CuFeCoGe2 (Pmma)

The starting structure is a calculated one, made by putting other elements into a structure from the Materials Project or the Crystallography Open Database and relaxing it with the learned potential PET-OMat.

Our DFT code relaxed the cell in PBEsol, with our DFT code's soft PAW datasets, plane waves to 420 eV, Gaussian smearing of 0.1 eV. A copy was also relaxed with the hybrid HSE06 (our DFT code).

Computing times, on virtual CPUs of a shared AMD EPYC server
Method | k-points | One run
PBEsol (our DFT code) | 6×8×5 | 54 s on 1 CPU
r2SCAN (our DFT code) | 6×8×5 | 50 s on 1 CPU
HSE06 (our DFT code) | 6×8×5 | 64 s on 6 CPUs
PBEsol+DMFT (w2dynamics) | 10×8×6 | not given
One run is the wall time to compute the 10-atom cell from scratch, at fixed geometry with those k-points, plus any analysis of its bands, orbitals and charges, which differs between methods. DMFT's k-points and times are for primitive cells, which can have fewer atoms, and one run covers its bands and all the iterations of its loop.

The properties listed below are for a state with no moment on Co or Fe. HSE06 tends to make a metal's bands too wide and its moments too large, so a GGA is often nearer to measurement. The density of states is a broadened average over interpolated bands, and can be 20% or more from the value at the Fermi level itself.

Property | Method and value
Formation energy (eV/atom) | PBEsol gives −0.207, HSE06 gives 0.243
Volume per atom (Å³) | PBEsol gives 12.43, HSE06 gives 12.45
Bulk modulus (GPa) | PBEsol gives 191
Density of states within 0.4 eV of E_F (states/eV per atom) | PBEsol gives 0.66, HSE06 gives 0.28

It has no band gap in PBEsol, and the states at the Fermi level are mainly Fe d and Co d. It has none in HSE06 either. VdW-DF2 in the program VASP disagrees on the volume per atom, giving 14.14 Å³. Dynamical mean-field theory (PBEsol+DMFT in w2dynamics; U = 7.3 eV and J = 0.88 eV on Co d; U = 6.6 eV and J = 0.82 eV on Fe d) describes the paramagnet at 600 K. Such results depend on U and J. The paramagnet is a Fermi liquid. It has a mass enhancement of 1.5 and no large unscreened d moment.

The measured lattice constant b is 3.925 Å at 295 K (Tener et al., 2022; one of 2 reports), while PBEsol gives 3.856 Å. The measured lattice constant a is 4.996 Å at 295 K (Tener et al., 2022; one of 2 reports), while PBEsol gives 4.893 Å. The measured lattice constant c is 6.7162 Å at 300 K (May et al., 2016; one of 2 reports), while PBEsol gives 6.587 Å. The measured volume per atom is 13.18 Å³ at 300 K (May et al., 2016; one of 2 reports), while PBEsol gives 12.43 Å³.

At 0 K, PBEsol finds no imaginary vibration at the zone centre.

Orthorhombic, Pmma (No. 51), with a = 4.893 Å, b = 3.856 Å, c = 6.587 Å
Fe 2e (1/4, 0, 0.657)
Co 2a (0, 0, 0)
Cu 2d (0, 1/2, 1/2)
Ge 2e (1/4, 0, 0.302), 2f (3/4, 1/2, 0.123)